Crystal record: ScZrW4 (F-43m)

This crystal was modelled from ScTaW4 (F-43m; itself made from ZrW2 by substitution) by replacing Ta by Zr.

PBEsol: plane-wave DFT (VASP), gave the structure
SevenNet-l3i5: machine-learned potential, relaxed for itself

Computing times, on virtual CPUs of a shared server
Method | k-points | One run
PBEsol (VASP) | 9×9×9 | 3.8 min on 1 CPU
SevenNet-l3i5 | n/a | under 1 s on 1 CPU
One run is the wall time to compute the 6-atom cell from scratch, at fixed geometry with those k-points, plus any analysis of its bands, orbitals and charges, which differs between methods.

The density of states is a broadened average over interpolated bands, and can be 20% or more from the value at the Fermi level itself.

data_ScZrW4
_symmetry_space_group_name_H-M 'F-43m'
_symmetry_Int_Tables_number 216
_cell_length_a 7.57
_cell_length_b 7.57
_cell_length_c 7.57
_cell_angle_alpha 90
_cell_angle_beta 90
_cell_angle_gamma 90
loop_
_atom_site_label
_atom_site_fract_x
_atom_site_fract_y
_atom_site_fract_z
Sc1 0.25 0.25 0.75
Zr1 0 0 0
W1 0.1248 0.1248 0.3752

At 0 K, SevenNet-l3i5 finds no imaginary vibration in a supercell of 48 atoms.

Property | PBEsol | SevenNet-l3i5
Formation energy (eV/atom) | −0.047 | −0.135
Volume per atom (Å³) | 18.07 | 18.66
Bulk modulus (GPa) | n/a | 216
Density of states at E_F (states/eV per atom) | 0.67 | n/a

It has no band gap in PBEsol.